Relaxed structures: ScRh3B

The amount of Ti in ScRh3B was varied, by putting it in place of one Sc atom in cells of 40 and 20 atoms. In each cell the atoms and the lattice relaxed.

ScRh3B (Pm-3m), relaxed in LAK (VASP):
{"group": "Pm-3m", "cell": {"a": 4.146}, "sites": [["B", "1b", 0.5, 0.5, 0.5], ["Rh", "3c", 0, 0.5, 0.5], ["Sc", "1a", 0, 0, 0]]}

Ti substituting for Sc in ScRh3B (Pm-3m), 12.5% Ti, relaxed in PBE (VASP):
{"group": "Pm-3m", "cell": {"a": 8.225}, "sites": [["B", "8g", 0.2507, 0.2507, 0.2507], ["Rh", "12i", 0, 0.2446, 0.2446], ["Rh", "12j", 0.2488, 0.2488, 0.5], ["Sc", "1b", 0.5, 0.5, 0.5], ["Sc", "3c", 0, 0.5, 0.5], ["Sc", "3d", 0, 0, 0.5], ["Ti", "1a", 0, 0, 0]]}

Ti substituting for Sc in ScRh3B (Pm-3m), 25% Ti, relaxed in PBE (VASP):
{"group": "Im-3m", "cell": {"a": 8.213}, "sites": [["B", "8c", 0.25, 0.25, 0.25], ["Rh", "24h", 0, 0.2458, 0.2458], ["Sc", "6b", 0, 0, 0.5], ["Ti", "2a", 0, 0, 0]]}

Ti substituting for Sc in ScRh3B (Pm-3m), 25% Ti, relaxed in PBEsol (Quantum ESPRESSO):
{"group": "Im-3m", "cell": {"a": 8.122}, "sites": [["B", "8c", 0.25, 0.25, 0.25], ["Rh", "24h", 0, 0.2459, 0.2459], ["Sc", "6b", 0, 0, 0.5], ["Ti", "2a", 0, 0, 0]]}

Ti substituting for Sc in ScRh3B (Pm-3m), 25% Ti, relaxed in LAK (VASP):
{"group": "Im-3m", "cell": {"a": 8.268}, "sites": [["B", "8c", 0.25, 0.25, 0.25], ["Rh", "24h", 0, 0.2461, 0.2461], ["Sc", "6b", 0, 0, 0.5], ["Ti", "2a", 0, 0, 0]]}
